Relaxed structures: Sr2Ag

Hydrostatic pressure was applied to Sr2Ag. The atoms and the lattice relaxed at each pressure.

Sr2Ag (Pnnm), relaxed in LDA (VASP):
{"group": "Pnnm", "cell": {"a": 7.162, "b": 7.515, "c": 4.402}, "sites": [["Ag", "2a", 0, 0, 0], ["Sr", "4g", 0.248, 0.835, 0.5]]}

Sr2Ag (Pnnm), relaxed in r2SCAN+SOC (our DFT code):
{"group": "Pnnm", "cell": {"a": 7.41, "b": 7.785, "c": 4.536}, "sites": [["Ag", "2a", 0, 0, 0], ["Sr", "4g", 0.2453, 0.8326, 0.5]]}

Sr2Ag (Pnnm), relaxed in OFR2 (VASP):
{"group": "Pnnm", "cell": {"a": 7.331, "b": 7.697, "c": 4.473}, "sites": [["Ag", "2a", 0, 0, 0], ["Sr", "4g", 0.2473, 0.8334, 0.5]]}

Sr2Ag (Pnnm), relaxed in AM05 (SIESTA):
{"group": "Pnnm", "cell": {"a": 7.452, "b": 7.541, "c": 4.354}, "sites": [["Ag", "2a", 0, 0, 0], ["Sr", "4g", 0.2402, 0.3424, 0]]}

Sr2Ag (Pnnm), at 1 GPa, relaxed in r2SCAN (our DFT code):
{"group": "Pnnm", "cell": {"a": 7.296, "b": 7.698, "c": 4.436}, "sites": [["Ag", "2a", 0, 0, 0], ["Sr", "4g", 0.2477, 0.3364, 0]]}

Sr2Ag (Pnnm), at 1 GPa, relaxed in PBEsol (our DFT code):
{"group": "Pnnm", "cell": {"a": 7.188, "b": 7.574, "c": 4.358}, "sites": [["Ag", "2a", 0, 0, 0], ["Sr", "4g", 0.2451, 0.3377, 0]]}

Sr2Ag (Pnnm), at 1 GPa, relaxed in LDA (VASP):
{"group": "Pnnm", "cell": {"a": 7.07, "b": 7.437, "c": 4.313}, "sites": [["Ag", "2a", 0, 0, 0], ["Sr", "4g", 0.2454, 0.3385, 0]]}

Sr2Ag (Pnnm), at 1 GPa, relaxed in r2SCAN+SOC (our DFT code):
{"group": "Pnnm", "cell": {"a": 7.295, "b": 7.695, "c": 4.435}, "sites": [["Ag", "2a", 0, 0, 0], ["Sr", "4g", 0.2477, 0.3364, 0]]}

Sr2Ag (Pnnm), at 1 GPa, relaxed in OFR2 (VASP):
{"group": "Pnnm", "cell": {"a": 7.225, "b": 7.606, "c": 4.383}, "sites": [["Ag", "2a", 0, 0, 0], ["Sr", "4g", 0.2467, 0.3366, 0]]}

Sr2Ag (Pnnm), at 1 GPa, relaxed in HSE06 (our DFT code):
{"group": "Pnnm", "cell": {"a": 7.329, "b": 7.743, "c": 4.503}, "sites": [["Ag", "2a", 0, 0, 0], ["Sr", "4g", 0.2455, 0.3381, 0]]}

Sr2Ag (Pnnm), at 1 GPa, relaxed in AM05 (SIESTA):
{"group": "Pnnm", "cell": {"a": 7.388, "b": 7.499, "c": 4.224}, "sites": [["Ag", "2a", 0, 0, 0], ["Sr", "4g", 0.2326, 0.3452, 0]]}

Sr2Ag (Pnnm), at 2 GPa, relaxed in r2SCAN (our DFT code):
{"group": "Pnnm", "cell": {"a": 7.209, "b": 7.622, "c": 4.345}, "sites": [["Ag", "2a", 0, 0, 0], ["Sr", "4g", 0.2418, 0.3392, 0]]}

Sr2Ag (Pnnm), at 2 GPa, relaxed in PBEsol (our DFT code):
{"group": "Pnnm", "cell": {"a": 7.113, "b": 7.5, "c": 4.266}, "sites": [["Ag", "2a", 0, 0, 0], ["Sr", "4g", 0.2392, 0.3404, 0]]}

Sr2Ag (Pnnm), at 2 GPa, relaxed in LDA (VASP):
{"group": "Pnnm", "cell": {"a": 7.004, "b": 7.369, "c": 4.229}, "sites": [["Ag", "2a", 0, 0, 0], ["Sr", "4g", 0.2396, 0.3412, 0]]}

Sr2Ag (Pnnm), at 2 GPa, relaxed in r2SCAN+SOC (our DFT code):
{"group": "Pnnm", "cell": {"a": 7.208, "b": 7.619, "c": 4.345}, "sites": [["Ag", "2a", 0, 0, 0], ["Sr", "4g", 0.2419, 0.3392, 0]]}

Sr2Ag (Pnnm), at 2 GPa, relaxed in OFR2 (VASP):
{"group": "Pnnm", "cell": {"a": 7.145, "b": 7.535, "c": 4.293}, "sites": [["Ag", "2a", 0, 0, 0], ["Sr", "4g", 0.2408, 0.3394, 0]]}

Sr2Ag (Pnnm), at 2 GPa, relaxed in HSE06 (our DFT code):
{"group": "Pnnm", "cell": {"a": 7.261, "b": 7.685, "c": 4.371}, "sites": [["Ag", "2a", 0, 0, 0], ["Sr", "4g", 0.2384, 0.3405, 0]]}

Sr2Ag (Pnnm), at 2 GPa, relaxed in AM05 (SIESTA):
{"group": "Pnnm", "cell": {"a": 7.33, "b": 7.453, "c": 4.125}, "sites": [["Ag", "2a", 0, 0, 0], ["Sr", "4g", 0.2274, 0.347, 0]]}

Sr2Ag (Pnnm), at 4 GPa, relaxed in r2SCAN (our DFT code):
{"group": "Pnnm", "cell": {"a": 7.088, "b": 7.495, "c": 4.181}, "sites": [["Ag", "2a", 0, 0, 0], ["Sr", "4g", 0.2318, 0.3437, 0]]}

Sr2Ag (Pnnm), at 4 GPa, relaxed in PBEsol (our DFT code):
{"group": "Pnnm", "cell": {"a": 7.013, "b": 7.383, "c": 4.094}, "sites": [["Ag", "2a", 0, 0, 0], ["Sr", "4g", 0.229, 0.3442, 0]]}

Sr2Ag (Pnnm), at 4 GPa, relaxed in LDA (VASP):
{"group": "Pnnm", "cell": {"a": 6.924, "b": 7.256, "c": 4.066}, "sites": [["Ag", "2a", 0, 0, 0], ["Sr", "4g", 0.2294, 0.3454, 0]]}

Sr2Ag (Pnnm), at 4 GPa, relaxed in r2SCAN+SOC (our DFT code):
{"group": "Pnnm", "cell": {"a": 7.087, "b": 7.493, "c": 4.181}, "sites": [["Ag", "2a", 0, 0, 0], ["Sr", "4g", 0.2319, 0.3437, 0]]}

Sr2Ag (Pnnm), at 4 GPa, relaxed in OFR2 (VASP):
{"group": "Pnnm", "cell": {"a": 7.03, "b": 7.416, "c": 4.141}, "sites": [["Ag", "2a", 0, 0, 0], ["Sr", "4g", 0.2318, 0.3432, 0]]}

Sr2Ag (Pnnm), at 4 GPa, relaxed in HSE06 (our DFT code):
{"group": "Pnnm", "cell": {"a": 7.226, "b": 7.622, "c": 4.076}, "sites": [["Ag", "2a", 0, 0, 0], ["Sr", "4g", 0.2234, 0.3433, 0]]}

Sr2Ag (Pnnm), at 4 GPa, relaxed in AM05 (SIESTA):
{"group": "Pnnm", "cell": {"a": 7.234, "b": 7.37, "c": 3.958}, "sites": [["Ag", "2a", 0, 0, 0], ["Sr", "4g", 0.2188, 0.3496, 0]]}
